Computed properties of Ta2NbP (Cmcm)

The starting structure is a calculated one from the Alexandria database (agm005773311).

The geometry is from r2SCAN (our DFT code, 500 eV cutoff) under symmetry constraints. Single-point runs followed with the hybrid HSE06 (our DFT code). Values from PBEsol (our DFT code) and the machine-learned potential PET-OMAD-S follow a separate relaxation.

Computing times, on virtual CPUs of a shared AMD EPYC server
Method | k-points | One run
r2SCAN (our DFT code) | 12×12×5 | 1.9 min on 1 CPU
r2SCAN (VASP) | 12×12×5 | not given
PBEsol (our DFT code) | 12×12×5 | 63 s on 1 CPU
mBEEF (VASP) | 12×12×5 | not given
r2SCAN+SOC (our DFT code) | 12×12×5 | 2.1 min on 2 CPUs
HSE06 (our DFT code) | 11×11×5 | 57 s on 12 CPUs
PET-OMAD-S | n/a | under 1 s on 1 CPU
One run is the wall time to compute the 8-atom cell from scratch, at fixed geometry with those k-points, plus any analysis of its bands, orbitals and charges, which differs between methods.

The formation energy's elemental references include orthorhombic P. HSE06 tends to make a metal's bands too wide and its moments too large, so a GGA is often nearer to measurement. The density of states is a broadened average over interpolated bands, and can be 20% or more from the value at the Fermi level itself.

The crystal is orthorhombic (Cmcm). Its primitive cell in fractional coordinates:
a, b, c = 5.115, 5.115, 7.942 Å; α, β, γ = 90°, 90°, 140.82°
P 0.2551 0.7449 0.25
P 0.7449 0.2551 0.75
Nb 0.5451 0.4549 0.25
Nb 0.4549 0.5451 0.75
Ta 0.8569 0.1431 0.0545
Ta 0.1431 0.8569 0.9455
Ta 0.1431 0.8569 0.5545
Ta 0.8569 0.1431 0.4455

Property | r2SCAN | HSE06 | PBEsol | PET-OMAD-S
Formation energy (eV/atom) | −0.674 | n/a | −0.664 | −0.648
Volume per atom (Å³) | 16.41 | n/a | 16.10 | 16.13
Bulk modulus (GPa) | n/a | n/a | 226 | 198
Density of states at E_F (states/eV per atom) | 0.43 | 0.34 | 0.48 | n/a
Shear modulus (GPa) | n/a | n/a | 98 | 84
Debye temperature from elasticity (K) | n/a | n/a | 368 | 342
Highest phonon at Γ (cm⁻¹) | n/a | n/a | 409 | 392

It has no band gap in r2SCAN, and the states at the Fermi level are mainly Ta d and Nb d. It has none in HSE06 either.

At 0 K, PBEsol finds no imaginary vibration at the zone centre.